Relaxed structures: SrInP

In SrInP, every In atom was replaced by Cd, Sn or Pb. Each began in the structure of SrInP, and the atoms and the lattice relaxed within its symmetry.

SrInP (P-6m2), unstable to distortion according to a learned potential, relaxed in PBE (GPAW):
{"group": "P-6m2", "cell": {"a": 4.686, "c": 4.341}, "sites": [["In", "1d", "1/3", "2/3", 0.5], ["P", "1f", "2/3", "1/3", 0.5], ["Sr", "1a", 0, 0, 0]]}

SrSnP (P-6m2), unstable to distortion according to a learned potential, relaxed in PBE (GPAW):
{"group": "P-6m2", "cell": {"a": 4.755, "c": 4.364}, "sites": [["P", "1f", "2/3", "1/3", 0.5], ["Sn", "1d", "1/3", "2/3", 0.5], ["Sr", "1a", 0, 0, 0]]}

SrCdP (P-6m2), held on the lattice of SrInP, relaxed in PBE (GPAW):
{"group": "P-6m2", "cell": {"a": 4.686, "c": 4.341}, "sites": [["Cd", "1d", "1/3", "2/3", 0.5], ["P", "1f", "2/3", "1/3", 0.5], ["Sr", "1a", 0, 0, 0]]}
